Relaxed structures: ZnO

A uniaxial stress strained ZnO along [110]. Positive strain is tensile. The atoms and the rest of the lattice relaxed, so that the only stress is the imposed one.

ZnO (F-43m), -2.4% uniaxial strain along [110], relaxed in PBEsol (Quantum ESPRESSO):
{"group": "Imm2", "cell": {"a": 3.141, "b": 3.209, "c": 4.644}, "sites": [["O", "2b", 0, 0.5, 0.7525], ["Zn", "2a", 0, 0, 0.9975]]}

ZnO (F-43m), -2.4% uniaxial strain along [110], relaxed in PBE (VASP):
{"group": "Imm2", "cell": {"a": 3.195, "b": 3.265, "c": 4.717}, "sites": [["O", "2b", 0, 0.5, 0.7524], ["Zn", "2a", 0, 0, 0.9976]]}

ZnO (F-43m), -2.4% uniaxial strain along [110], relaxed in r2SCAN (GPAW):
{"group": "Imm2", "cell": {"a": 3.139, "b": 3.207, "c": 4.64}, "sites": [["O", "2b", 0, 0.5, 0.7524], ["Zn", "2a", 0, 0, 0.9976]]}

ZnO (F-43m), -1.2% uniaxial strain along [110], relaxed in PBEsol (Quantum ESPRESSO):
{"group": "Imm2", "cell": {"a": 3.179, "b": 3.213, "c": 4.599}, "sites": [["O", "2b", 0, 0.5, 0.7512], ["Zn", "2a", 0, 0, 0.9988]]}

ZnO (F-43m), -1.2% uniaxial strain along [110], relaxed in PBE (VASP):
{"group": "Imm2", "cell": {"a": 3.234, "b": 3.269, "c": 4.674}, "sites": [["O", "2b", 0, 0.5, 0.7512], ["Zn", "2a", 0, 0, 0.9988]]}

ZnO (F-43m), -1.2% uniaxial strain along [110], relaxed in r2SCAN (GPAW):
{"group": "Imm2", "cell": {"a": 3.178, "b": 3.211, "c": 4.595}, "sites": [["O", "2b", 0, 0.5, 0.7512], ["Zn", "2a", 0, 0, 0.9988]]}

ZnO (F-43m), +1.2% uniaxial strain along [110], relaxed in PBEsol (Quantum ESPRESSO):
{"group": "Imm2", "cell": {"a": 3.223, "b": 3.256, "c": 4.501}, "sites": [["O", "2b", 0, 0.5, 0.2487], ["Zn", "2a", 0, 0, 0.0013]]}

ZnO (F-43m), +1.2% uniaxial strain along [110], relaxed in PBE (VASP):
{"group": "Imm2", "cell": {"a": 3.279, "b": 3.312, "c": 4.581}, "sites": [["O", "2b", 0, 0.5, 0.7512], ["Zn", "2a", 0, 0, 0.9988]]}

ZnO (F-43m), +1.2% uniaxial strain along [110], relaxed in r2SCAN (GPAW):
{"group": "Imm2", "cell": {"a": 3.222, "b": 3.255, "c": 4.498}, "sites": [["O", "2b", 0, 0.5, 0.2488], ["Zn", "2a", 0, 0, 0.0012]]}

ZnO (F-43m), +2.4% uniaxial strain along [110], relaxed in PBEsol (Quantum ESPRESSO):
{"group": "Imm2", "cell": {"a": 3.23, "b": 3.295, "c": 4.449}, "sites": [["O", "2b", 0, 0.5, 0.2475], ["Zn", "2a", 0, 0, 0.0025]]}

ZnO (F-43m), +2.4% uniaxial strain along [110], relaxed in PBE (VASP):
{"group": "Imm2", "cell": {"a": 3.284, "b": 3.352, "c": 4.532}, "sites": [["O", "2b", 0, 0.5, 0.2477], ["Zn", "2a", 0, 0, 0.0023]]}

ZnO (F-43m), +2.4% uniaxial strain along [110], relaxed in r2SCAN (GPAW):
{"group": "Imm2", "cell": {"a": 3.229, "b": 3.293, "c": 4.446}, "sites": [["O", "2b", 0, 0.5, 0.7524], ["Zn", "2a", 0, 0, 0.9976]]}

ZnO (F-43m), +2.4% uniaxial strain along [110], other dimensions held, relaxed in PBEsol (Quantum ESPRESSO):
{"group": "Imm2", "cell": {"a": 3.218, "b": 3.295, "c": 4.551}, "sites": [["O", "2b", 0, 0.5, 0.2473], ["Zn", "2a", 0, 0, 0.0027]]}

ZnO (F-43m), +2.4% uniaxial strain along [110], other dimensions held, relaxed in PBE (VASP):
{"group": "Imm2", "cell": {"a": 3.273, "b": 3.352, "c": 4.629}, "sites": [["O", "2b", 0, 0.5, 0.2475], ["Zn", "2a", 0, 0, 0.0025]]}

ZnO (F-43m), +2.4% uniaxial strain along [110], other dimensions held, relaxed in r2SCAN (GPAW):
{"group": "Imm2", "cell": {"a": 3.216, "b": 3.293, "c": 4.549}, "sites": [["O", "2b", 0, 0.5, 0.2473], ["Zn", "2a", 0, 0, 0.0027]]}
